Relaxed structures: V

In pure V, a fraction x of the V atoms was replaced by Cr. Every composition used one cell of 4 atoms, and the atoms and the lattice relaxed.

V3Cr (Fm-3m), relaxed in AM05 (VASP):
{"group": "Fm-3m", "cell": {"a": 5.829}, "sites": [["Cr", "4a", 0, 0, 0], ["V", "4b", 0, 0, 0.5], ["V", "8c", 0.25, 0.25, 0.25]]}

V3Cr (Fm-3m), relaxed in SCAN (VASP):
{"group": "Fm-3m", "cell": {"a": 5.851}, "sites": [["Cr", "4a", 0, 0, 0], ["V", "4b", 0, 0, 0.5], ["V", "8c", 0.25, 0.25, 0.25]]}

V3Cr (Fm-3m), relaxed in LDA (SIESTA):
{"group": "Fm-3m", "cell": {"a": 5.787}, "sites": [["Cr", "4a", 0, 0, 0], ["V", "4b", 0, 0, 0.5], ["V", "8c", 0.25, 0.25, 0.25]]}

VCr (Pm-3m), relaxed in AM05 (VASP):
{"group": "Pm-3m", "cell": {"a": 2.874}, "sites": [["Cr", "1a", 0, 0, 0], ["V", "1b", 0.5, 0.5, 0.5]]}

VCr (Pm-3m), relaxed in SCAN (VASP):
{"group": "Pm-3m", "cell": {"a": 2.886}, "sites": [["Cr", "1a", 0, 0, 0], ["V", "1b", 0.5, 0.5, 0.5]]}

VCr3 (Fm-3m), relaxed in AM05 (VASP):
{"group": "Fm-3m", "cell": {"a": 5.67}, "sites": [["Cr", "4a", 0, 0, 0], ["Cr", "8c", 0.25, 0.25, 0.25], ["V", "4b", 0, 0, 0.5]]}

VCr3 (Fm-3m), relaxed in SCAN (VASP):
{"group": "Fm-3m", "cell": {"a": 5.689}, "sites": [["Cr", "4a", 0, 0, 0], ["Cr", "8c", 0.25, 0.25, 0.25], ["V", "4b", 0, 0, 0.5]]}
